Relaxed structures: InGa3Se2S2

In InGa3Se2S2, one In atom in 4 was replaced by Al, Sn or Pb. All runs used one cell of 32 atoms, in which the atoms and the lattice relaxed.

Al substituting for In in InGa3Se2S2 (P3m1), 1 in 4, relaxed in PBE+D3(BJ):
{"group": "P3m1", "cell": {"a": 7.46, "c": 15.877}, "sites": [["Al", "1c", "2/3", "1/3", 0.1532], ["Ga", "1a", 0, 0, 0.6792], ["Ga", "1a", 0, 0, 0.8335], ["Ga", "1c", "2/3", "1/3", 0.3139], ["Ga", "3d", 0.0003, 0.5001, 0.8333], ["Ga", "3d", 0.1665, 0.333, 0.3328], ["Ga", "3d", 0.5, 0, 0.6792], ["In", "3d", 0.1633, 0.3266, 0.1684], ["S", "1a", 0, 0, 0.0837], ["S", "1c", "2/3", "1/3", 0.8972], ["S", "3d", 0.1668, 0.3337, 0.8976], ["S", "3d", 0.5067, 0.0133, 0.0919], ["Se", "1a", 0, 0, 0.4081], ["Se", "1c", "2/3", "1/3", 0.6039], ["Se", "3d", 0.1668, 0.3335, 0.6038], ["Se", "3d", 0.505, 0.01, 0.402]]}

Sn substituting for In in InGa3Se2S2 (P3m1), 1 in 4, relaxed in PBE+D3(BJ):
{"group": "P3m1", "cell": {"a": 7.514, "c": 15.933}, "sites": [["Ga", "1a", 0, 0, 0.6788], ["Ga", "1a", 0, 0, 0.8325], ["Ga", "1c", "2/3", "1/3", 0.3366], ["Ga", "3d", 0.0004, 0.5002, 0.6787], ["Ga", "3d", 0.0005, 0.5002, 0.8326], ["Ga", "3d", 0.1679, 0.3359, 0.332], ["In", "3d", 0.1664, 0.3329, 0.1668], ["S", "1a", 0, 0, 0.0869], ["S", "1c", "2/3", "1/3", 0.8954], ["S", "3d", 0.0106, 0.5053, 0.0824], ["S", "3d", 0.1666, 0.3332, 0.8957], ["Se", "1a", 0, 0, 0.404], ["Se", "1c", "2/3", "1/3", 0.6045], ["Se", "3d", 0.0082, 0.5041, 0.4086], ["Se", "3d", 0.1666, 0.3331, 0.6042], ["Sn", "1c", "2/3", "1/3", 0.1586]]}

Pb substituting for In in InGa3Se2S2 (P3m1), 1 in 4, relaxed in PBE+D3(BJ):
{"group": "P3m1", "cell": {"a": 7.535, "c": 15.968}, "sites": [["Ga", "1a", 0, 0, 0.679], ["Ga", "1a", 0, 0, 0.8322], ["Ga", "1c", "2/3", "1/3", 0.3451], ["Ga", "3d", 0.0002, 0.5001, 0.8325], ["Ga", "3d", 0.0004, 0.5002, 0.6789], ["Ga", "3d", 0.1679, 0.3358, 0.3304], ["In", "3d", 0.1683, 0.3367, 0.1651], ["Pb", "1c", "2/3", "1/3", 0.1632], ["S", "1a", 0, 0, 0.0887], ["S", "1c", "2/3", "1/3", 0.895], ["S", "3d", 0.0164, 0.5082, 0.0805], ["S", "3d", 0.1665, 0.3329, 0.8948], ["Se", "1a", 0, 0, 0.4025], ["Se", "1c", "2/3", "1/3", 0.605], ["Se", "3d", 0.013, 0.5065, 0.4096], ["Se", "3d", 0.1665, 0.3329, 0.6048]]}
